Relaxed structures: ZrTiCoSi2

One point defect at a time was put into ZrTiCoSi2: Co-on-Si antisite; Si-on-Ti antisite; Co vacancy. The perfect cell has 25 atoms. Its lattice was held, and the atoms relaxed.

A neutral Co-on-Si antisite in ZrTiCoSi2 (I-4m2), 25-atom cell, relaxed in PBEsol:
25
Lattice="-5.6368 -1.8789 5.2953 1.8789 -5.6368 5.2953 -1.8789 5.6368 5.2953" pbc="T T T"
Co 0 -1.879 2.674
Ti -2.162 0.013 2.766
Si -0.068 -0.005 4.078
Co -3.758 0 4.237
Zr -5.618 -1.891 5.337
Zr -1.894 -1.902 5.284
Zr -1.898 1.891 5.337
Si 0.055 -3.8 6.417
Si -3.758 0 6.401
Si -0.055 0.042 6.417
Si -3.815 -3.779 6.487
Si -3.7 3.779 6.487
Co -1.866 -3.662 7.807
Ti 0 -1.879 7.882
Ti -3.721 -1.848 7.962
Co -5.631 -0.018 7.957
Co -1.885 0.018 7.957
Ti -3.794 1.848 7.962
Si -1.811 1.884 9.373
Si -1.837 -1.857 9.459
Si -5.679 1.857 9.459
Zr -3.743 -3.734 10.579
Zr -3.758 0 10.556
Co -3.771 -1.975 13.103
Ti -5.354 -0.013 13.357

A neutral Si-on-Ti antisite in ZrTiCoSi2 (I-4m2), 25-atom cell, spin-polarized, relaxed in PBEsol:
{"group": "I-4", "cell": {"a": 8.403, "c": 10.591}, "sites": [["Co", "2c", 0, 0.5, 0.25], ["Co", "8g", 0.0949, 0.208, 0.7496], ["Si", "2d", 0, 0.5, 0.75], ["Si", "4e", 0, 0, 0.3905], ["Si", "8g", 0.1013, 0.6995, 0.8856], ["Si", "8g", 0.1044, 0.6986, 0.1034], ["Ti", "8g", 0.0913, 0.2058, 0.2492], ["Zr", "2a", 0, 0, 0], ["Zr", "8g", 0.0994, 0.6985, 0.5002]]}

A neutral Co vacancy in ZrTiCoSi2 (I-4m2), 25-atom cell, relaxed in PBEsol:
{"group": "I-4", "cell": {"a": 8.403, "c": 10.591}, "sites": [["Co", "8g", 0.1105, 0.1932, 0.7493], ["Si", "4e", 0, 0, 0.388], ["Si", "8g", 0.0932, 0.7012, 0.0942], ["Si", "8g", 0.1003, 0.7117, 0.8791], ["Ti", "2d", 0, 0.5, 0.75], ["Ti", "8g", 0.0914, 0.2223, 0.2567], ["Zr", "2a", 0, 0, 0], ["Zr", "8g", 0.1013, 0.7052, 0.5115]]}
